Relaxed structures: NbS3

In NbS3, a fraction x of the Nb atoms was replaced by V. Every composition used one cell of 16 atoms with 4 of these sites, and the atoms and the lattice relaxed.

NbS3 (P-1), relaxed in rev-vdW-DF2 (VASP):
{"group": "P-1", "cell": {"a": 4.972, "b": 6.747, "c": 9.142, "alpha": 90.04, "beta": 96.95, "gamma": 90.03}, "sites": [["Nb", "2i", 0.2146, 0.0982, 0.3436], ["Nb", "2i", 0.2177, 0.6484, 0.353], ["S", "2i", 0.0253, 0.6225, 0.8143], ["S", "2i", 0.0373, 0.1331, 0.8377], ["S", "2i", 0.2597, 0.3661, 0.5443], ["S", "2i", 0.2648, 0.8855, 0.5637], ["S", "2i", 0.3691, 0.8678, 0.1538], ["S", "2i", 0.382, 0.3768, 0.1835]]}

VS3 (P-1), relaxed in rev-vdW-DF2 (VASP):
{"group": "P-1", "cell": {"a": 4.846, "b": 6.468, "c": 8.853, "alpha": 90.03, "beta": 96.83, "gamma": 90.01}, "sites": [["S", "2i", 0.0255, 0.6226, 0.8086], ["S", "2i", 0.0361, 0.1318, 0.8286], ["S", "2i", 0.2586, 0.3665, 0.5377], ["S", "2i", 0.2631, 0.8842, 0.5563], ["S", "2i", 0.3774, 0.8691, 0.1627], ["S", "2i", 0.3862, 0.3768, 0.1877], ["V", "2i", 0.2156, 0.099, 0.3448], ["V", "2i", 0.2184, 0.6483, 0.3537]]}
